Relaxed structures: TaN

Superlattices of TaN and TaC were built with (0001) interfaces. Each has n planes of N and then n of C, and n was varied. Each stands free: its atoms and lattice relaxed, so the two kinds of layer share one in-plane lattice. The two pure crystals are given unstrained, in the same structure.

TaN (P-62m), relaxed in LAK (VASP):
{"group": "P-62m", "cell": {"a": 5.243, "c": 2.941}, "sites": [["N", "3f", 0, 0.3919, 0], ["Ta", "1a", 0, 0, 0], ["Ta", "2d", "1/3", "2/3", 0.5]]}

Ta2CN (P-62m), 1 + 1 superlattice, relaxed in r2SCAN (VASP):
{"group": "P-62m", "cell": {"a": 5.268, "c": 5.897}, "sites": [["C", "3f", 0, 0.3984, 0], ["N", "3g", 0, 0.3878, 0.5], ["Ta", "1a", 0, 0, 0], ["Ta", "1b", 0, 0, 0.5], ["Ta", "4h", "1/3", "2/3", 0.2457]]}

Ta2CN (P-62m), 1 + 1 superlattice, relaxed in PBE (GPAW):
{"group": "P-62m", "cell": {"a": 5.282, "c": 5.918}, "sites": [["C", "3f", 0, 0.3997, 0], ["N", "3g", 0, 0.3885, 0.5], ["Ta", "1a", 0, 0, 0], ["Ta", "1b", 0, 0, 0.5], ["Ta", "4h", "1/3", "2/3", 0.2462]]}

Ta2CN (P-62m), 1 + 1 superlattice, relaxed in LAK (VASP):
{"group": "P-62m", "cell": {"a": 5.303, "c": 5.949}, "sites": [["C", "3f", 0, 0.3982, 0], ["N", "3g", 0, 0.387, 0.5], ["Ta", "1a", 0, 0, 0], ["Ta", "1b", 0, 0, 0.5], ["Ta", "4h", "1/3", "2/3", 0.2444]]}

Ta2CN (P-62m), 2 + 2 superlattice, relaxed in r2SCAN (VASP):
{"group": "P-62m", "cell": {"a": 5.266, "c": 11.797}, "sites": [["C", "6i", 0, 0.4001, 0.1279], ["N", "6i", 0, 0.3884, 0.3786], ["Ta", "2c", "1/3", "2/3", 0], ["Ta", "2d", "1/3", "2/3", 0.5], ["Ta", "2e", 0, 0, 0.1296], ["Ta", "2e", 0, 0, 0.3774], ["Ta", "4h", "1/3", "2/3", 0.2491]]}

Ta2CN (P-62m), 2 + 2 superlattice, relaxed in PBE (GPAW):
{"group": "P-62m", "cell": {"a": 5.279, "c": 11.841}, "sites": [["C", "6i", 0, 0.4012, 0.1278], ["N", "6i", 0, 0.3891, 0.3785], ["Ta", "2c", "1/3", "2/3", 0], ["Ta", "2d", "1/3", "2/3", 0.5], ["Ta", "2e", 0, 0, 0.1292], ["Ta", "2e", 0, 0, 0.3774], ["Ta", "4h", "1/3", "2/3", 0.2495]]}

TaC (P-62m), relaxed in LAK (VASP):
{"group": "P-62m", "cell": {"a": 5.342, "c": 3.017}, "sites": [["C", "3f", 0, 0.4038, 0], ["Ta", "1a", 0, 0, 0], ["Ta", "2d", "1/3", "2/3", 0.5]]}
